Relaxed structures: Sc5GaTe4

One point defect at a time was put into Sc5GaTe4: Sc vacancy (next to 1 Ga and 5 Te); Te vacancy. The perfect cell has 30 atoms. Its lattice was held, and the atoms relaxed.

A neutral Sc vacancy (next to 1 Ga and 5 Te) in Sc5GaTe4 (I4/m), 30-atom cell, relaxed in r2SCAN:
29
Lattice="-9.2447 0 0 0 -9.2447 0 -4.6223 4.6223 8.7083" pbc="T T T"
Sc -0.025 -9.221 0
Te -2.836 -8.389 0
Te -8.387 -6.437 0
Sc -2.058 -5.508 0
Ga -4.608 -4.64 0
Sc -7.149 -3.767 0
Te -0.874 -2.803 0
Sc -3.776 -2.084 0
Te -6.467 -0.912 0
Te -5.491 -7.42 2.849
Sc -8.346 -6.712 2.876
Te -1.803 -5.495 2.913
Sc -4.614 -4.632 2.872
Te -7.419 -3.742 2.915
Sc -10.106 -2.541 2.95
Te -3.752 -1.817 2.916
Sc -6.699 -0.83 2.886
Ga -9.252 0.005 2.909
Sc -2.561 0.872 2.87
Sc -11.321 -5.452 5.822
Ga -4.63 -4.617 5.799
Sc -7.184 -3.75 5.838
Sc -3.724 -2.09 5.833
Te -6.425 -0.873 5.795
Sc -9.236 -0.01 5.837
Te -12.041 0.881 5.793
Sc -5.484 2.081 5.758
Te -8.374 2.805 5.792
Te -10.114 -2.797 5.859

A neutral Sc vacancy (next to 1 Ga and 5 Te) in Sc5GaTe4 (I4/m), 30-atom cell, relaxed in PBEsol:
29
Lattice="-9.1015 0 0 0 -9.1015 0 -4.5508 4.5508 8.5971" pbc="T T T"
Sc -0.04 -9.074 0
Te -2.842 -8.263 0
Te -8.184 -6.353 0
Sc -1.95 -5.458 0
Ga -4.551 -4.635 0
Sc -7.092 -3.665 0
Te -0.862 -2.761 0
Sc -3.72 -2.064 0
Te -6.356 -0.85 0
Te -5.401 -7.306 2.77
Sc -8.207 -6.575 2.848
Sc -2.548 0.883 2.837
Te -1.768 -5.395 2.874
Sc -4.542 -4.556 2.876
Te -7.312 -3.692 2.879
Sc -9.97 -2.531 2.922
Te -3.703 -1.782 2.873
Sc -6.564 -0.842 2.853
Ga -9.11 0.004 2.866
Sc -11.114 -5.393 5.745
Ga -4.559 -4.547 5.732
Sc -3.657 -2.024 5.749
Te -6.319 -0.845 5.723
Sc -9.093 -0.005 5.721
Te -11.863 0.859 5.718
Sc -5.419 2.019 5.675
Te -8.254 2.769 5.724
Sc -7.098 -3.668 5.761
Te -9.951 -2.755 5.827

A neutral Te vacancy in Sc5GaTe4 (I4/m), 30-atom cell, relaxed in r2SCAN:
29
Lattice="-9.2447 0 0 0 -9.2447 0 -4.6223 4.6223 8.7083" pbc="T T T"
Sc -0.038 -9.24 0
Sc -5.44 -7.173 0
Te -8.344 -6.453 0
Sc -2.083 -5.591 0
Ga -4.603 -4.623 0
Sc -7.159 -3.753 0
Te -0.871 -2.846 0
Sc -3.742 -2.101 0
Te -6.425 -0.854 0
Sc -2.556 0.899 2.832
Te -5.472 -7.436 2.889
Sc -8.368 -6.711 2.9
Te -1.806 -5.481 2.898
Sc -4.615 -4.627 2.894
Te -7.429 -3.755 2.942
Sc -10.121 -2.516 2.903
Te -3.762 -1.791 2.882
Sc -6.731 -0.86 2.911
Ga -9.268 0.016 2.883
Sc -11.354 -5.483 5.797
Ga -4.645 -4.606 5.826
Te -10.094 -2.814 5.819
Sc -3.745 -2.088 5.809
Te -6.429 -0.859 5.81
Sc -9.237 -0.004 5.814
Te -12.052 0.867 5.766
Sc -5.499 2.106 5.805
Te -8.384 2.831 5.827
Sc -7.178 -3.724 5.876

A neutral Te vacancy in Sc5GaTe4 (I4/m), 30-atom cell, relaxed in PBEsol:
29
Lattice="-9.1015 0 0 0 -9.1015 0 -4.5508 4.5508 8.5971" pbc="T T T"
Sc -5.356 -7.082 0
Te -8.21 -6.356 0
Sc -2.022 -5.538 0
Ga -4.52 -4.531 0
Sc -7.073 -3.676 0
Te -0.851 -2.826 0
Sc -3.66 -2.001 0
Te -6.339 -0.829 0
Sc -0.054 -0.002 0
Te -3.719 -1.76 2.849
Ga -9.123 0.014 2.85
Sc -2.54 0.898 2.79
Te -5.382 -7.327 2.853
Sc -8.219 -6.58 2.862
Te -1.771 -5.385 2.861
Sc -4.544 -4.557 2.86
Te -7.324 -3.708 2.911
Sc -9.99 -2.505 2.868
Sc -6.596 -0.87 2.874
Sc -11.147 -5.421 5.724
Ga -4.572 -4.537 5.748
Te -9.933 -2.776 5.744
Sc -3.668 -2.029 5.735
Te -6.322 -0.834 5.736
Sc -9.094 -0.006 5.737
Te -11.874 0.843 5.686
Sc -5.439 2.046 5.729
Te -8.27 2.79 5.748
Sc -7.091 -3.653 5.808
